Relaxed structures: WSnS4

In WSnS4, every S atom was replaced by Se or Te. Each began in the structure of WSnS4, and the atoms and the lattice relaxed within its symmetry.

WSnSe4 (Pmn21), held on the lattice of WSnS4, relaxed in rev-vdW-DF2 (VASP):
{"group": "Pmn2_1", "cell": {"a": 3.45, "b": 6.59, "c": 11.357}, "sites": [["Se", "2a", 0, 0.189, 0.8668], ["Se", "2a", 0, 0.2485, 0.3731], ["Se", "2a", 0, 0.6062, 0.1473], ["Se", "2a", 0, 0.9271, 0.6439], ["Sn", "2a", 0, 0.594, 0.4967], ["W", "2a", 0, 0.8996, 0.0175]]}
